Relaxed structures: WO3

One point defect at a time was put into WO3: O vacancy (next to 1 W); W vacancy. The perfect cell has 32 atoms. Its lattice was held, and the atoms relaxed.

A neutral O vacancy (next to 1 W) in WO3 (Cmcm), 32-atom cell, relaxed in r2SCAN (VASP):
31
Lattice="0 5.4675 5.4956 0 5.4679 -5.4952 -7.4802 5.4677 0.0002" pbc="T T T"
O -5.61 9.508 -4.267
O -1.992 6.846 -4.053
W -5.61 8.183 -2.993
O -0.012 2.792 -2.694
O -3.728 8.26 -2.694
W -1.877 8.212 -2.503
O -5.61 6.758 -1.508
O -5.61 9.553 -1.492
O -5.61 12.254 -1.512
O -2.105 4.106 -1.319
O -1.906 6.849 -1.301
O -1.635 9.573 -1.319
W -5.61 5.435 -0.248
W -5.61 10.882 -0.243
O -0.037 5.392 -0.069
O -3.703 10.86 -0.068
W -1.862 5.503 0.258
O -7.339 5.742 0.279
O -3.881 5.742 0.279
W -1.878 10.971 0.258
O -5.61 9.463 1.264
O -5.61 12.278 1.255
O -1.897 4.123 1.431
O -1.748 6.846 1.442
O -1.843 9.59 1.431
O -7.441 8.028 2.59
O -3.779 8.028 2.59
W -5.61 8.312 2.697
W -1.863 8.212 2.993
O -5.61 9.522 4.051
O -1.834 6.848 4.195

A neutral O vacancy (next to 1 W) in WO3 (Cmcm), 32-atom cell, relaxed in PBE (VASP):
31
Lattice="0 5.5121 5.5381 0 5.5125 -5.5376 -7.5368 5.5123 0.0002" pbc="T T T"
O -5.653 9.589 -4.294
O -1.989 6.9 -4.087
W -5.653 8.253 -3.015
O -0.011 2.806 -2.722
O -3.758 8.319 -2.722
W -1.895 8.275 -2.523
O -5.653 6.815 -1.511
O -5.653 9.639 -1.502
O -5.653 12.357 -1.519
O -2.09 4.131 -1.33
O -1.917 6.905 -1.314
O -1.678 9.644 -1.329
W -5.653 5.476 -0.254
W -5.653 10.977 -0.244
O -0.033 5.447 -0.059
O -3.736 10.959 -0.059
W -1.873 5.545 0.258
O -7.406 5.757 0.253
O -3.899 5.757 0.253
W -1.895 11.057 0.259
O -5.653 9.538 1.276
O -5.653 12.386 1.269
O -1.907 4.162 1.443
O -1.862 9.674 1.443
O -1.78 6.9 1.451
O -7.498 8.113 2.63
O -3.808 8.113 2.63
W -5.653 8.386 2.72
W -1.873 8.275 3.015
O -5.653 9.601 4.084
O -1.851 6.904 4.224

A neutral O vacancy (next to 1 W) in WO3 (Cmcm), 32-atom cell, relaxed in PBEsol (SIESTA):
31
Lattice="0 5.4519 5.4664 0 5.4523 -5.466 -7.5004 5.4521 0.0002" pbc="T T T"
O -5.625 9.486 -4.237
O -1.987 6.838 -4.036
W -5.625 8.151 -2.929
O -0.013 2.783 -2.681
O -3.737 8.235 -2.68
W -1.881 8.198 -2.523
O -5.625 6.742 -1.486
O -5.625 9.516 -1.476
O -5.625 12.216 -1.505
O -2.105 4.106 -1.313
O -1.906 6.83 -1.298
O -1.645 9.558 -1.313
W -5.625 5.394 -0.217
W -5.625 10.842 -0.193
O -0.036 5.38 -0.067
O -3.714 10.832 -0.066
W -1.872 5.493 0.222
W -1.878 10.945 0.222
O -7.369 5.719 0.271
O -3.882 5.719 0.271
O -5.625 9.439 1.259
O -5.625 12.233 1.254
O -1.901 4.111 1.423
O -1.763 6.838 1.43
O -1.849 9.564 1.424
O -7.463 8.013 2.574
O -3.788 8.013 2.574
W -5.625 8.255 2.696
W -1.869 8.198 2.943
O -5.625 9.495 4.024
O -1.844 6.83 4.169

A neutral W vacancy in WO3 (Cmcm), 32-atom cell, spin-polarized, relaxed in r2SCAN (VASP):
{"group": "Fmm2", "cell": {"a": 10.935, "b": 14.96, "c": 10.991}, "sites": [["O", "8c", 0, 0.1219, 0.3741], ["O", "8c", 0, 0.1322, 0.8796], ["O", "8d", 0.0551, 0, 0.0172], ["O", "8d", 0.1258, 0, 0.2602], ["O", "8d", 0.1263, 0, 0.5129], ["O", "8d", 0.1271, 0, 0.7705], ["O", "16e", 0.1262, 0.2497, 0.7352], ["O", "16e", 0.1268, 0.2439, 0.4872], ["O", "16e", 0.2431, 0.1226, 0.118], ["W", "4a", 0, 0, 0.4038], ["W", "8b", 0.25, 0.25, 0.094], ["W", "8c", 0, 0.2456, 0.8429], ["W", "8d", 0.2389, 0, 0.6641]]}
